Crystal record: Sc6RuGa2 (P-62m)

The starting structure is a calculated one from the Alexandria database (agm002313839).

The geometry is from r2SCAN (our DFT code, 500 eV cutoff) under symmetry constraints. Single-point runs followed with the hybrid HSE06 (our DFT code). Values from PBEsol (our DFT code) and the machine-learned potential PET-OMat-S follow a separate relaxation.

Computing times, on virtual CPUs of a shared AMD EPYC server
Method | k-points | One run
r2SCAN (our DFT code) | 5×5×9 | 54 s on 1 CPU
r2SCAN (VASP) | 5×5×9 | not given
PBEsol (our DFT code) | 5×5×9 | 39 s on 1 CPU
r2SCAN+SOC (our DFT code) | 5×5×9 | 2.1 min on 1 CPU
HSE06 (our DFT code) | 5×5×9 | 2.2 min on 6 CPUs
HSE12 (our DFT code) | 5×5×9 | 1.8 min on 6 CPUs
PET-OMat-S | n/a | under 1 s on 1 CPU
PBEsol+DMFT (w2dynamics) | 10×6×6 | not given
One run is the wall time to compute the 9-atom cell from scratch, at fixed geometry with those k-points, plus any analysis of its bands, orbitals and charges, which differs between methods. DMFT's k-points and times are for primitive cells, which can have fewer atoms, and one run covers its bands and all the iterations of its loop.

HSE06 tends to make a metal's bands too wide and its moments too large, so a GGA is often nearer to measurement. The density of states is a broadened average over interpolated bands, and can be 20% or more from the value at the Fermi level itself.

data_Sc6RuGa2
_symmetry_space_group_name_H-M 'P-62m'
_symmetry_Int_Tables_number 189
_cell_length_a 7.616
_cell_length_b 7.616
_cell_length_c 3.716
_cell_angle_alpha 90
_cell_angle_beta 90
_cell_angle_gamma 120
loop_
_atom_site_label
_atom_site_fract_x
_atom_site_fract_y
_atom_site_fract_z
Sc1 0 0.5993 0
Sc2 0 0.2498 0.5
Ga1 0.3333 0.6667 0.5
Ru1 0 0 0

At 0 K, PBEsol finds no imaginary vibration at the zone centre, though PET-OMat-S finds it unstable, with imaginary vibration in a supercell of 18 atoms (down to 51i cm⁻¹).

Formation energy (eV/atom): r2SCAN gives −0.520, PBEsol gives −0.465, PET-OMat-S gives −0.449
Volume per atom (Å³): r2SCAN gives 20.74, PBEsol gives 20.05, PET-OMat-S gives 20.90
Bulk modulus (GPa): PBEsol gives 79, PET-OMat-S gives 69
Density of states at E_F (states/eV per atom): r2SCAN gives 0.91, HSE06 gives 0.50, PBEsol gives 1.14
Highest phonon at Γ (cm⁻¹): PBEsol gives 260, PET-OMat-S gives 236

It has no band gap in r2SCAN, and the states at the Fermi level are mainly Sc d. It has none in HSE06 or HSE12 either. Dynamical mean-field theory (PBEsol+DMFT in w2dynamics; U = 4.7 eV and J = 0.62 eV on Ru d) describes the paramagnet at 600 K. Such results depend on U and J. The paramagnet is a Fermi liquid. It has a mass enhancement of 1.0 and no large unscreened d moment.